Relaxed structures: W2Cr2CN

One point defect at a time was put into W2Cr2CN: C-on-N antisite; W vacancy (next to 4 C and 1 N); Cr-on-W antisite (next to 1 C and 4 N). The perfect cell has 24 atoms. Its lattice was held, and the atoms relaxed.

W2Cr2CN (P4mm), relaxed in PBE (VASP):
{"group": "P4mm", "cell": {"a": 2.986, "c": 7.324}, "sites": [["C", "1b", 0.5, 0.5, 0.8712], ["Cr", "1a", 0, 0, 0.4078], ["Cr", "1b", 0.5, 0.5, 0.5911], ["N", "1a", 0, 0, 0.1343], ["W", "1a", 0, 0, 0.818], ["W", "1b", 0.5, 0.5, 0.1775]]}

A neutral C-on-N antisite in W2Cr2CN (P4mm), 24-atom cell, relaxed in PBE (VASP):
{"group": "I4mm", "cell": {"a": 5.973, "c": 14.647}, "sites": [["C", "2a", 0, 0, 0.6825], ["C", "8c", 0.2491, 0.2491, 0.3152], ["Cr", "2a", 0, 0, 0.0463], ["Cr", "2a", 0, 0, 0.5441], ["Cr", "4b", 0, 0.5, 0.0458], ["Cr", "8c", 0.2485, 0.2485, 0.9551], ["N", "2a", 0, 0, 0.1828], ["N", "4b", 0, 0.5, 0.1824], ["W", "2a", 0, 0, 0.3411], ["W", "2a", 0, 0, 0.8375], ["W", "4b", 0, 0.5, 0.3412], ["W", "8c", 0.2458, 0.2458, 0.6615]]}

A neutral W vacancy (next to 4 C and 1 N) in W2Cr2CN (P4mm), 24-atom cell, relaxed in PBE (VASP):
{"group": "I4mm", "cell": {"a": 5.973, "c": 14.647}, "sites": [["C", "8c", 0.2489, 0.2489, 0.3167], ["Cr", "2a", 0, 0, 0.0396], ["Cr", "2a", 0, 0, 0.5455], ["Cr", "4b", 0, 0.5, 0.0439], ["Cr", "8c", 0.2479, 0.2479, 0.4547], ["N", "2a", 0, 0, 0.1737], ["N", "2a", 0, 0, 0.6812], ["N", "4b", 0, 0.5, 0.1809], ["W", "2a", 0, 0, 0.8413], ["W", "4b", 0, 0.5, 0.3384], ["W", "8c", 0.2464, 0.2464, 0.1665]]}

A neutral Cr-on-W antisite (next to 1 C and 4 N) in W2Cr2CN (P4mm), 24-atom cell, spin-polarized, relaxed in PBE (VASP):
{"group": "I4mm", "cell": {"a": 5.973, "c": 14.647}, "sites": [["C", "2a", 0, 0, 0.065], ["C", "2a", 0, 0, 0.5666], ["C", "4b", 0, 0.5, 0.0645], ["Cr", "2a", 0, 0, 0.2052], ["Cr", "2a", 0, 0, 0.4187], ["Cr", "2a", 0, 0, 0.7068], ["Cr", "4b", 0, 0.5, 0.2048], ["Cr", "8c", 0.2498, 0.2498, 0.2958], ["N", "8c", 0.2452, 0.2452, 0.431], ["W", "2a", 0, 0, 0.9125], ["W", "4b", 0, 0.5, 0.411], ["W", "8c", 0.2487, 0.2487, 0.5894]]}
